Nb3Mo4 (C2/m)

The starting structure is that of Mo (Im-3m), with 3/7 of the Mo replaced by Nb in one ordered arrangement.

How was it computed?
VASP relaxed the cell in PBEsol, with PBE PAW potentials (Nb_sv, Mo_sv), a 450 eV cutoff, Gaussian smearing of 0.1 eV. A copy was also relaxed with the machine-learned potential PET-MAD-S 1.6.

Computing times, on virtual CPUs of a shared server
Method | k-points | One run
PBEsol (VASP) | 15×9×9 | 2.8 min on 8 CPUs
PET-MAD-S 1.6 | n/a | under 1 s on 1 CPU
One run is the wall time to compute the 7-atom cell from scratch, at fixed geometry with those k-points, plus any analysis of its bands, orbitals and charges, which differs between methods.

The density of states is a broadened average over interpolated bands, and can be 20% or more from the value at the Fermi level itself.

Where are the atoms?
data_Nb3Mo4
_symmetry_space_group_name_H-M 'C2/m'
_symmetry_Int_Tables_number 12
_cell_length_a 18.25
_cell_length_b 4.499
_cell_length_c 2.766
_cell_angle_alpha 90
_cell_angle_beta 95.89
_cell_angle_gamma 90
loop_
_atom_site_label
_atom_site_fract_x
_atom_site_fract_y
_atom_site_fract_z
Nb1 0.2133 0 0.6453
Nb2 0 0.5 0.5
Mo1 0.0704 0 0.207
Mo2 0.3587 0 0.0712

What does the calculation predict?
Formation energy (eV/atom): PBEsol gives −0.092, PET-MAD-S 1.6 gives −0.044
Volume per atom (Å³): PBEsol gives 16.14, PET-MAD-S 1.6 gives 16.69
Bulk modulus (GPa): PET-MAD-S 1.6 gives 154
Density of states at E_F (states/eV per atom): PBEsol gives 0.55

It has no band gap in PBEsol, and the states at the Fermi level are mainly Mo d and Nb d.

What is known of its stability?
At 0 K, PET-MAD-S 1.6 finds no imaginary vibration in a supercell of 56 atoms.